Relaxed structures: HgBa2CuO4

One point defect at a time was put into HgBa2CuO4: O vacancy (5-fold site); Cu vacancy; Hg vacancy. The perfect cell has 32 atoms. Its lattice was held, and the atoms relaxed.

A neutral O vacancy (5-fold site) in HgBa2CuO4 (P4/mmm), 32-atom cell, relaxed in PBEsol (VASP):
{"group": "I4mm", "cell": {"a": 7.743, "c": 19.242}, "sites": [["Ba", "8c", 0.2449, 0.2449, 0.8476], ["Ba", "8c", 0.2474, 0.2474, 0.6503], ["Cu", "2a", 0, 0, 0.2502], ["Cu", "2a", 0, 0, 0.7452], ["Cu", "4b", 0, 0.5, 0.2506], ["Hg", "2a", 0, 0, 0], ["Hg", "2a", 0, 0, 0.4941], ["Hg", "4b", 0, 0.5, 0.4996], ["O", "2a", 0, 0, 0.1032], ["O", "2a", 0, 0, 0.6111], ["O", "2a", 0, 0, 0.8962], ["O", "4b", 0, 0.5, 0.1033], ["O", "4b", 0, 0.5, 0.3958], ["O", "8d", 0, 0.2494, 0.2524], ["O", "8d", 0, 0.2511, 0.7508]]}

A neutral Cu vacancy in HgBa2CuO4 (P4/mmm), 32-atom cell, relaxed in PBEsol (VASP):
{"group": "I4/mmm", "cell": {"a": 7.743, "c": 19.242}, "sites": [["Ba", "16m", 0.2434, 0.2434, 0.0977], ["Cu", "2b", 0, 0, 0.5], ["Cu", "4c", 0, 0.5, 0], ["Hg", "4d", 0, 0.5, 0.25], ["Hg", "4e", 0, 0, 0.2567], ["O", "4e", 0, 0, 0.1534], ["O", "4e", 0, 0, 0.3601], ["O", "8g", 0, 0.5, 0.1467], ["O", "8i", 0, 0.2674, 0], ["O", "8j", 0, 0.2516, 0.5]]}

A neutral Hg vacancy in HgBa2CuO4 (P4/mmm), 32-atom cell, relaxed in PBEsol (VASP):
{"group": "I4/mmm", "cell": {"a": 7.743, "c": 19.242}, "sites": [["Ba", "16m", 0.2493, 0.2493, 0.1504], ["Cu", "4d", 0, 0.5, 0.25], ["Cu", "4e", 0, 0, 0.2378], ["Hg", "2b", 0, 0, 0.5], ["Hg", "4c", 0, 0.5, 0], ["O", "4e", 0, 0, 0.1366], ["O", "4e", 0, 0, 0.3969], ["O", "8g", 0, 0.5, 0.1032], ["O", "16n", 0, 0.2553, 0.2509]]}
